ScNbCo2Sb2 (R3m)

The starting structure is that of TiNiSb (F-43m), with Ti replaced by equal parts of Sc and Nb and Ni replaced by Co in one ordered arrangement.

The geometry is from LDA (Quantum ESPRESSO, 40 Ry cutoff) under symmetry constraints. Single-point runs followed with rSCAN (VASP) and PBE (VASP). Values from the machine-learned potential PET-OMat-S follow a separate relaxation.

Computing times, on virtual CPUs of a shared server
Method | k-points | One run
LDA (Quantum ESPRESSO) | 7×7×7 | 62 s on 8 CPUs
PBE (VASP) | 7×7×7 | not given
rSCAN (VASP) | 7×7×7 | not given
PET-OMat-S | n/a | under 1 s on 1 CPU
One run is the wall time to compute the 6-atom cell from scratch, at fixed geometry with those k-points, plus any analysis of its bands, orbitals and charges, which differs between methods.

The properties listed below are for a state with no moment on Co.

data_ScNbCo2Sb2
_symmetry_space_group_name_H-M 'R3m'
_symmetry_Int_Tables_number 160
_cell_length_a 4.165
_cell_length_b 4.165
_cell_length_c 20.361
_cell_angle_alpha 90
_cell_angle_beta 90
_cell_angle_gamma 120
loop_
_atom_site_label
_atom_site_fract_x
_atom_site_fract_y
_atom_site_fract_z
Sc1 0 0 0.3741
Co1 0 0 0.995
Co2 0 0 0.5041
Nb1 0 0 0.8763
Sb1 0 0 0.124
Sb2 0 0 0.6265

Property | Method and value
Band gap (eV) | LDA gives 0.96, rSCAN gives 1.06, PBE gives 0.95
Formation energy (eV/atom) | LDA gives −0.701, PET-OMat-S gives −0.594
Volume per atom (Å³) | LDA gives 17.00, PET-OMat-S gives 18.17
Bulk modulus (GPa) | PET-OMat-S gives 136
Harmonic-mean electron mass (m_e) | PBE gives 1.761

In LDA the gap is indirect; the valence edge is mainly Sc d and Co d; the conduction edge is mainly Co d.

At 0 K, PET-OMat-S finds no imaginary vibration in a supercell of 24 atoms.